Relaxed structures: ScPb2BiO6

Films of ScPb2BiO6 with (010) faces were cut to different thicknesses. Each has the bulk's composition, and bare surfaces. Indices refer to the conventional cell of the ordered crystal (P21/c). The in-plane lattice was held at the bulk's, and all atoms relaxed.

The (010) surface of ScPb2BiO6 (P21/c), 5.8 Å film, relaxed in HSE06:
20
Lattice="5.805 -0.0018 0 -0.0125 8.2342 0 0 0 18.4188" pbc="T T F"
Pb 2.813 2.129 6.461
O 4.159 0.424 6.798
O 4.125 3.83 6.907
Pb 3.119 5.977 6.969
O 0.585 2.031 7.82
O 5.118 6.264 7.899
Bi 5.643 0.092 8.144
Sc 5.626 3.931 8.192
O 1.817 4.592 8.499
O 1.768 7.774 8.499
O 4.725 0.474 9.92
O 4.677 3.656 9.92
Sc 2.718 8.049 10.227
Bi 2.734 4.21 10.275
O 2.222 2.148 10.52
O 3.482 6.147 10.599
Pb 0.222 1.86 11.449
O 1.217 7.948 11.511
O 1.25 4.542 11.621
Pb 5.71 6.245 11.958

The (010) surface of ScPb2BiO6 (P21/c), 5.8 Å film, relaxed in PBEsol:
20
Lattice="5.8014 0 0 -0.01 8.232 0 0 0 18.4188" pbc="T T F"
Pb 2.758 2.111 6.571
O 4.148 0.384 6.789
O 4.095 3.82 6.972
Pb 3.1 6.011 7.001
O 0.609 2.059 7.857
O 5.145 6.208 7.927
Bi 5.65 0.078 8.15
Sc 5.615 3.967 8.209
O 1.838 7.789 8.44
O 1.807 4.617 8.482
O 4.713 0.501 9.937
O 4.744 3.673 9.979
Sc 2.709 8.083 10.209
Bi 2.745 4.194 10.269
O 2.249 2.092 10.492
O 3.505 6.175 10.562
Pb 0.204 1.895 11.418
O 1.189 7.936 11.447
O 1.242 4.5 11.63
Pb 5.653 6.227 11.848

The (010) surface of ScPb2BiO6 (P21/c), 5.8 Å film, relaxed in r2SCAN:
20
Lattice="5.8231 -0.0002 0 -0.0103 8.2554 0 0 0 18.4188" pbc="T T F"
Pb 2.785 2.127 6.521
O 4.165 0.415 6.806
O 4.117 3.827 6.96
Pb 3.114 6.008 6.984
O 0.608 2.053 7.857
O 5.147 6.25 7.916
Bi 5.672 0.085 8.146
Sc 5.643 3.966 8.206
O 1.823 4.622 8.488
O 1.818 7.796 8.456
O 4.74 0.494 9.931
O 4.735 3.669 9.963
Sc 2.726 8.094 10.213
Bi 2.755 4.213 10.273
O 2.241 2.122 10.503
O 3.515 6.18 10.562
Pb 0.208 1.88 11.435
O 1.2 7.955 11.459
O 1.248 4.543 11.613
Pb 5.692 6.255 11.898

The (010) surface of ScPb2BiO6 (P21/c), 5.8 Å film, relaxed in r2SCAN+rVV10:
20
Lattice="5.8089 -0.0003 0 -0.0104 8.221 0 0 0 18.4188" pbc="T T F"
Pb 2.762 2.106 6.547
O 4.161 0.401 6.813
O 4.092 3.8 6.991
Pb 3.103 5.992 6.992
O 0.613 2.051 7.875
O 5.139 6.212 7.935
Bi 5.664 0.083 8.153
Sc 5.627 3.964 8.216
O 1.829 7.769 8.435
O 1.818 4.616 8.491
O 4.727 0.505 9.928
O 4.739 3.658 9.984
Sc 2.718 8.074 10.203
Bi 2.754 4.193 10.266
O 2.24 2.102 10.484
O 3.513 6.161 10.544
Pb 0.203 1.882 11.427
O 1.182 7.91 11.428
O 1.251 4.511 11.605
Pb 5.661 6.217 11.872

The (010) surface of ScPb2BiO6 (P21/c), 8.8 Å film, relaxed in HSE06:
30
Lattice="5.805 -0.0018 0 -0.0125 8.2342 0 0 0 21.3362" pbc="T T F"
O 4.634 8.111 6.304
O 4.167 4.018 6.731
Pb 3.371 6.063 6.935
O 0.509 2.08 7.707
Pb 2.903 2.29 7.824
Bi 0.02 0.046 7.857
Sc 5.71 4.052 7.943
O 5.41 6.127 8.008
O 1.917 4.274 8.805
O 1.71 7.929 8.868
O 4.619 0.217 9.498
O 4.686 3.855 9.636
O 2.538 2.072 10.465
Pb 5.697 6.227 10.466
Sc 2.903 -0.001 10.668
Bi 2.896 4.116 10.668
Pb 0.096 2.005 10.87
O 3.255 6.161 10.872
O 1.107 4.377 11.701
O 1.173 8.015 11.838
O 4.083 0.304 12.468
O 3.875 3.959 12.531
O 0.382 2.105 13.329
Sc 0.083 4.18 13.393
Pb 2.889 5.942 13.512
Bi 5.772 8.186 13.48
O 5.284 6.152 13.629
Pb 2.421 2.169 14.401
O 1.625 4.214 14.605
O 1.159 0.121 15.033

The (010) surface of ScPb2BiO6 (P21/c), 8.8 Å film, relaxed in PBEsol:
30
Lattice="5.8014 0 0 -0.01 8.232 0 0 0 21.3362" pbc="T T F"
O 4.305 0.122 6.527
O 4.113 3.926 6.795
Pb 3.171 5.93 7.148
O 0.552 2.081 7.706
Pb 2.976 2.087 7.802
Bi 5.774 0.039 7.861
Sc 5.707 4.024 7.914
O 5.374 6.126 7.899
O 1.893 4.466 8.822
O 1.733 7.867 8.843
O 4.62 0.262 9.555
O 4.728 3.857 9.628
O 2.481 2.055 10.426
Pb 5.77 6.19 10.431
Sc 2.901 0 10.668
Bi 2.896 4.116 10.668
Pb 0.022 2.042 10.906
O 3.31 6.177 10.911
O 1.063 4.375 11.708
O 1.171 7.97 11.781
O 4.059 0.365 12.494
O 3.899 3.766 12.515
O 0.417 2.106 13.437
Sc 0.084 4.208 13.422
Pb 2.815 6.145 13.534
Bi 0.018 8.193 13.475
O 5.239 6.151 13.63
Pb 2.62 2.302 14.188
O 1.679 4.306 14.541
O 1.487 8.11 14.809

The (010) surface of ScPb2BiO6 (P21/c), 8.8 Å film, relaxed in r2SCAN:
30
Lattice="5.8231 -0.0002 0 -0.0103 8.2554 0 0 0 21.3362" pbc="T T F"
O 4.496 8.21 6.382
O 4.159 4 6.755
Pb 3.29 6.031 7.035
O 0.52 2.086 7.729
Bi 0 0.035 7.847
Pb 2.935 2.234 7.821
Sc 5.729 4.059 7.929
O 5.406 6.142 7.982
O 1.932 4.343 8.79
O 1.718 7.912 8.87
O 4.631 0.231 9.515
O 4.72 3.864 9.635
O 2.531 2.07 10.439
Pb 5.745 6.242 10.476
Sc 2.912 0 10.668
Bi 2.906 4.128 10.668
Pb 0.068 2.013 10.86
O 3.282 6.185 10.897
O 1.093 4.392 11.701
O 1.181 8.024 11.821
O 4.095 0.343 12.466
O 3.881 3.912 12.546
O 0.407 2.113 13.354
Sc 0.084 4.196 13.407
Pb 2.877 6.022 13.516
Bi -0.01 8.221 13.489
O 5.293 6.169 13.607
Pb 2.523 2.224 14.302
O 1.654 4.256 14.582
O 1.317 0.045 14.955

The (010) surface of ScPb2BiO6 (P21/c), 8.8 Å film, relaxed in r2SCAN+rVV10:
30
Lattice="5.8089 -0.0003 0 -0.0104 8.221 0 0 0 21.3362" pbc="T T F"
O 4.367 0.112 6.493
O 4.12 3.924 6.799
Pb 3.181 5.916 7.132
O 0.536 2.074 7.762
Pb 2.977 2.096 7.795
Bi 5.787 0.028 7.859
Sc 5.722 4.03 7.928
O 5.36 6.12 7.924
O 1.909 4.441 8.818
O 1.711 7.853 8.861
O 4.616 0.249 9.531
O 4.722 3.863 9.64
O 2.505 2.061 10.423
Pb 5.762 6.192 10.466
Sc 2.904 0 10.668
Bi 2.899 4.11 10.668
Pb 0.037 2.029 10.87
O 3.293 6.159 10.913
O 1.076 4.358 11.696
O 1.182 7.972 11.805
O 4.087 0.368 12.475
O 3.89 3.78 12.518
O 0.438 2.101 13.412
Sc 0.076 4.191 13.408
Pb 2.821 6.124 13.541
Bi 0.011 8.192 13.477
O 5.262 6.147 13.574
Pb 2.617 2.305 14.204
O 1.678 4.297 14.537
O 1.431 8.109 14.843

The (010) surface of ScPb2BiO6 (P21/c), 11.7 Å film, relaxed in HSE06:
40
Lattice="5.805 -0.0018 0 -0.0125 8.2342 0 0 0 24.2536" pbc="T T F"
O 4.57 8.108 6.317
O 4.098 4.069 6.683
Pb 3.315 6.139 6.946
O 0.435 2.096 7.63
Pb 2.879 2.375 7.712
Bi 5.761 0.081 7.875
Sc 5.643 4.081 7.926
O 5.331 6.153 8.058
O 1.822 4.239 8.786
O 1.663 7.932 8.839
O 4.591 0.23 9.536
O 4.558 3.764 9.539
Sc 2.794 0.047 10.573
O 2.46 2.061 10.575
Bi 2.807 4.115 10.632
Pb 5.614 6.281 10.57
O 3.176 6.159 10.747
Pb 5.737 2.146 10.993
O 1.13 4.262 11.847
O 1.151 7.982 11.93
O 4.059 3.864 12.324
O 4.039 0.144 12.407
Pb 2.829 6.264 13.26
O 0.28 2.043 13.507
Bi 5.704 8.231 13.621
Pb 2.717 2.164 13.684
Sc 5.691 4.164 13.68
O 5.356 6.177 13.678
O 1.683 4.348 14.718
O 1.649 7.882 14.715
O 4.572 3.814 15.415
O 4.731 0.121 15.467
O 2.435 2.037 16.196
Sc 2.734 8.199 16.327
Bi 2.852 4.199 16.379
Pb 5.776 6.491 16.542
O 3.332 6.212 16.624
Pb 0.418 2.023 17.308
O 1.189 8.187 17.57
O 1.673 3.992 17.937

The (010) surface of ScPb2BiO6 (P21/c), 11.7 Å film, relaxed in PBEsol:
40
Lattice="5.8014 0 0 -0.01 8.232 0 0 0 24.2536" pbc="T T F"
O 4.312 0.011 6.49
O 4.089 4.012 6.72
Pb 3.191 6.053 7.115
O 0.5 2.095 7.631
Pb 2.93 2.253 7.746
Bi 5.731 0.072 7.884
Sc 5.658 4.061 7.905
O 5.331 6.148 8.021
O 1.851 4.345 8.75
O 1.672 7.872 8.869
O 4.605 0.288 9.589
O 4.627 3.773 9.554
O 2.435 2.062 10.531
Sc 2.814 0.042 10.593
Bi 2.824 4.131 10.614
Pb 5.693 6.247 10.562
O 3.235 6.194 10.733
Pb 5.743 2.11 10.991
O 1.123 4.342 11.843
O 1.161 7.978 11.917
O 4.067 3.862 12.337
O 4.029 0.226 12.411
Pb 2.837 6.226 13.263
O 0.34 2.078 13.52
Bi 5.73 0.015 13.64
Pb 2.798 2.131 13.692
Sc 5.71 4.158 13.661
O 5.331 6.178 13.723
O 1.699 4.404 14.665
O 1.722 7.889 14.7
O 4.578 3.756 15.385
O 4.757 0.229 15.504
O 2.435 2.032 16.233
Sc 2.753 8.177 16.349
Bi 2.826 4.188 16.369
Pb 0.024 6.369 16.508
O 3.396 6.211 16.622
Pb 0.296 1.937 17.138
O 1.184 8.128 17.534
O 1.406 4.127 17.763

The (010) surface of ScPb2BiO6 (P21/c), 11.7 Å film, relaxed in r2SCAN:
40
Lattice="5.8231 -0.0002 0 -0.0103 8.2554 0 0 0 24.2536" pbc="T T F"
O 4.449 8.183 6.386
O 4.103 4.06 6.697
Pb 3.256 6.12 7.032
O 0.463 2.102 7.638
Pb 2.911 2.329 7.724
Bi 5.769 0.071 7.867
Sc 5.67 4.086 7.906
O 5.341 6.168 8.048
O 1.846 4.296 8.762
O 1.669 7.919 8.858
O 4.608 3.776 9.54
O 4.613 0.262 9.55
O 2.463 2.07 10.548
Sc 2.821 0.044 10.583
Bi 2.83 4.138 10.623
Pb 5.677 6.281 10.572
O 3.22 6.195 10.737
Pb 5.766 2.129 10.972
O 1.136 4.314 11.847
O 1.164 8.007 11.923
O 4.081 3.879 12.33
O 4.053 0.186 12.407
Pb 2.849 6.257 13.282
O 0.313 2.068 13.516
Bi 5.746 0.01 13.631
Pb 2.771 2.154 13.681
Sc 5.728 4.171 13.67
O 5.37 6.198 13.706
O 1.696 4.389 14.704
O 1.691 7.904 14.713
O 4.586 3.791 15.396
O 4.762 0.169 15.492
O 2.434 2.04 16.205
Sc 2.754 8.214 16.348
Bi 2.852 4.199 16.386
Pb -0.006 6.457 16.529
O 3.369 6.229 16.615
Pb 0.35 1.992 17.221
O 1.187 8.188 17.557
O 1.543 4.055 17.868

The (010) surface of ScPb2BiO6 (P21/c), 11.7 Å film, relaxed in r2SCAN+rVV10:
40
Lattice="5.8089 -0.0003 0 -0.0104 8.221 0 0 0 24.2536" pbc="T T F"
O 4.379 8.182 6.442
O 4.082 4.027 6.724
Pb 3.209 6.072 7.093
O 0.478 2.091 7.658
Pb 2.918 2.278 7.749
Bi 5.749 0.065 7.88
Sc 5.662 4.066 7.911
O 5.321 6.143 8.054
O 1.844 4.308 8.772
O 1.664 7.874 8.873
O 4.604 0.284 9.561
O 4.614 3.768 9.555
O 2.458 2.065 10.549
Sc 2.822 0.038 10.595
Bi 2.829 4.126 10.623
Pb 5.685 6.238 10.585
O 3.226 6.177 10.732
Pb 5.751 2.103 10.967
O 1.144 4.322 11.855
O 1.164 7.98 11.922
O 4.074 3.87 12.332
O 4.054 0.211 12.398
Pb 2.842 6.213 13.287
O 0.327 2.066 13.522
Bi 5.739 0.015 13.63
Pb 2.786 2.128 13.668
Sc 5.721 4.149 13.659
O 5.357 6.176 13.704
O 1.695 4.395 14.692
O 1.704 7.878 14.698
O 4.573 3.764 15.38
O 4.754 0.197 15.482
O 2.421 2.033 16.199
Sc 2.753 8.177 16.343
Bi 2.84 4.176 16.374
Pb 0.009 6.388 16.505
O 3.377 6.201 16.596
Pb 0.31 1.961 17.161
O 1.173 8.138 17.53
O 1.48 4.072 17.811
